Eu2Pt2Sn (P4/mbm)

The starting structure is that of Y2Au2Sn (P42/mnm), with Y replaced by Eu, and Au replaced by Pt.

Method
VASP relaxed the atoms and the lattice in PBE+U, with PBE PAW potentials (Sn_d, Eu, Pt), a 520 eV cutoff, Gaussian smearing of 0.1 eV, U = 6 eV on Eu f and 4×4×3 k-points along the computed cell's own vectors. The spins are collinear and spin–orbit coupling is left out, so no moment has an orbital part. An atom's moment is the part within a sphere round it, so the atoms' moments needn't add up to the cell's. In a test, a search of spin orders like the one below ended with antiparallel spins for three in four known antiferromagnets, and with parallel ones for seven in eight ferromagnets.

Computing times, on virtual CPUs of a shared server
Method | k-points | Work | Runs | Total CPU time
PBE+U (VASP) | 4×4×3 | 1 cell of 20 atoms, relaxed | 8 | 56 h
A total includes any relaxation, mostly from another method's geometry, and further runs for band edges, spin states, other properties or references, whose cells and meshes can differ.

The atoms moved far, or the cell changed much in shape, as it relaxed. So its bonds may not be those of the starting structure. The PBE+U formation energy is against the pure elements, each relaxed by the same method, and has no fitted corrections. In a test on known compounds, such values lay typically 0.05 eV per atom from measured enthalpies, and over 0.18 in one case of ten. It doesn't show whether the crystal is stable against other compounds.

Structure
The crystal is tetragonal (P4/mbm). Its 20-atom cell in POSCAR format:
Eu2Pt2Sn
1.0
7.4779 0 0
0 7.4779 0
0 0 8.8933
Sn Eu Pt
4 8 8
Direct
0.5 0 0.25
0 0.5 0.75
0.5 0 0.75
0 0.5 0.25
0.8262 0.1738 0.5
0.1738 0.8262 0.5
0.3262 0.3262 0
0.6738 0.6738 0
0.6738 0.6738 0.5
0.3262 0.3262 0.5
0.1738 0.8262 0
0.8262 0.1738 0
0.6304 0.3696 0.25
0.3696 0.6304 0.25
0.1304 0.1304 0.75
0.8696 0.8696 0.75
0.3696 0.6304 0.75
0.6304 0.3696 0.75
0.8696 0.8696 0.25
0.1304 0.1304 0.25

Spin moments in μB, in the same order of atoms:
PBE+U: −0.01 −0.01 −0.01 −0.01 6.72 6.72 6.72 6.72 6.72 6.72 6.72 6.72 −0.04 −0.04 −0.04 −0.04 −0.04 −0.04 −0.04 −0.04

Results
Property | Method and value
Net spin moment of the 20-atom cell | PBE+U gives 56.63 μB
Formation energy | PBE+U gives −0.777 eV/atom
Volume | PBE+U gives 24.87 Å³ per atom

In PBE+U the state given has parallel spins, and no gap or one of under 0.1 eV. Its spins started with sizes of 7 μB on Eu. The crystal was first relaxed from a start with parallel spins, and two other patterns of signs were then tried at that geometry. The first state is the one given. The nearest other had antiparallel spins that cancel, and lay 6 meV per atom of Eu above it. So small a difference leaves the true order open. The relaxation kept the symmetry of the atoms and their starting spins. Any distortions of under 0.02 Å were then averaged out. The crystal started in the space group P42/mnm and ended in P4/mbm.